Relaxed structures: TaCr2

In TaCr2, a fraction x of the Ta atoms was replaced by Nb. Every composition used one cell of 12 atoms with 4 of these sites, and the atoms and the lattice relaxed.

TaCr2 (I41/amd), relaxed in r2SCAN (VASP):
{"group": "I4_1/amd", "origin": 2, "cell": {"a": 4.865, "c": 6.891}, "sites": [["Cr", "8c", 0, 0, 0], ["Ta", "4b", 0, 0.25, 0.375]]}

TaCr2 (I41/amd), relaxed in PBEsol (Quantum ESPRESSO):
{"group": "I4_1/amd", "origin": 2, "cell": {"a": 4.845, "c": 6.861}, "sites": [["Cr", "8c", 0, 0, 0], ["Ta", "4b", 0, 0.25, 0.375]]}

Ta3NbCr8 (P-4m2), relaxed in PBEsol (Quantum ESPRESSO):
{"group": "P-4m2", "cell": {"a": 4.847, "c": 6.865}, "sites": [["Cr", "4j", 0, 0.2497, 0.1254], ["Cr", "4k", 0.2497, 0.5, 0.3754], ["Nb", "1b", 0.5, 0.5, 0], ["Ta", "1d", 0, 0, 0.5], ["Ta", "2g", 0, 0.5, 0.7497]]}

TaNbCr4 (I-4m2), relaxed in r2SCAN (VASP):
{"group": "I-4m2", "cell": {"a": 4.869, "c": 6.9}, "sites": [["Cr", "8i", 0, 0.25, 0.875], ["Nb", "2c", 0, 0.5, 0.25], ["Ta", "2b", 0, 0, 0.5]]}

TaNbCr4 (I-4m2), relaxed in PBEsol (Quantum ESPRESSO):
{"group": "I-4m2", "cell": {"a": 4.85, "c": 6.868}, "sites": [["Cr", "8i", 0, 0.25, 0.875], ["Nb", "2c", 0, 0.5, 0.25], ["Ta", "2b", 0, 0, 0.5]]}

TaNb3Cr8 (P-4m2), relaxed in PBEsol (Quantum ESPRESSO):
{"group": "P-4m2", "cell": {"a": 4.852, "c": 6.872}, "sites": [["Cr", "4j", 0, 0.2497, 0.8746], ["Cr", "4k", 0.2497, 0.5, 0.6246], ["Nb", "1b", 0.5, 0.5, 0], ["Nb", "2g", 0, 0.5, 0.2503], ["Ta", "1d", 0, 0, 0.5]]}

NbCr2 (I41/amd), relaxed in r2SCAN (VASP):
{"group": "I4_1/amd", "origin": 2, "cell": {"a": 4.874, "c": 6.909}, "sites": [["Cr", "8c", 0, 0, 0], ["Nb", "4b", 0, 0.25, 0.375]]}

NbCr2 (I41/amd), relaxed in PBEsol (Quantum ESPRESSO):
{"group": "I4_1/amd", "origin": 2, "cell": {"a": 4.854, "c": 6.875}, "sites": [["Cr", "8c", 0, 0, 0], ["Nb", "4b", 0, 0.25, 0.375]]}
